Relaxed structures: HfTaC2

In HfTaC2, every Ta atom was replaced by Nb or W. Each began in the structure of HfTaC2, and the atoms and the lattice relaxed within its symmetry.

HfTaC2 (P-3m1), relaxed in PBE (CP2K):
{"group": "P-3m1", "cell": {"a": 3.19, "c": 5.592}, "sites": [["C", "2d", "1/3", "2/3", 0.2612], ["Hf", "1a", 0, 0, 0], ["Ta", "1b", 0, 0, 0.5]]}

HfNbC2 (P-3m1), relaxed in PBE (CP2K):
{"group": "P-3m1", "cell": {"a": 3.195, "c": 5.614}, "sites": [["C", "2d", "1/3", "2/3", 0.2563], ["Hf", "1a", 0, 0, 0], ["Nb", "1b", 0, 0, 0.5]]}

HfWC2 (P-3m1), relaxed in PBEsol (our DFT code):
{"group": "P-3m1", "cell": {"a": 3.114, "c": 5.543}, "sites": [["C", "2d", "1/3", "2/3", 0.2682], ["Hf", "1a", 0, 0, 0], ["W", "1b", 0, 0, 0.5]]}

HfWC2 (P-3m1), relaxed in r2SCAN (our DFT code):
{"group": "P-3m1", "cell": {"a": 3.147, "c": 5.524}, "sites": [["C", "2d", "1/3", "2/3", 0.2675], ["Hf", "1a", 0, 0, 0], ["W", "1b", 0, 0, 0.5]]}

HfWC2 (P-3m1), relaxed in PBE (CP2K):
{"group": "P-3m1", "cell": {"a": 3.132, "c": 5.541}, "sites": [["C", "2d", "1/3", "2/3", 0.2675], ["Hf", "1a", 0, 0, 0], ["W", "1b", 0, 0, 0.5]]}

HfWC2 (P-3m1), held on the lattice of HfTaC2, relaxed in PBEsol (our DFT code):
{"group": "P-3m1", "cell": {"a": 3.176, "c": 5.582}, "sites": [["C", "2d", "1/3", "2/3", 0.269], ["Hf", "1a", 0, 0, 0], ["W", "1b", 0, 0, 0.5]]}

HfWC2 (P-3m1), held on the lattice of HfTaC2, relaxed in r2SCAN (our DFT code):
{"group": "P-3m1", "cell": {"a": 3.201, "c": 5.589}, "sites": [["C", "2d", "1/3", "2/3", 0.2682], ["Hf", "1a", 0, 0, 0], ["W", "1b", 0, 0, 0.5]]}

HfWC2 (P-3m1), held on the lattice of HfTaC2, relaxed in PBE (CP2K):
{"group": "P-3m1", "cell": {"a": 3.19, "c": 5.593}, "sites": [["C", "2d", "1/3", "2/3", 0.2683], ["Hf", "1a", 0, 0, 0], ["W", "1b", 0, 0, 0.5]]}
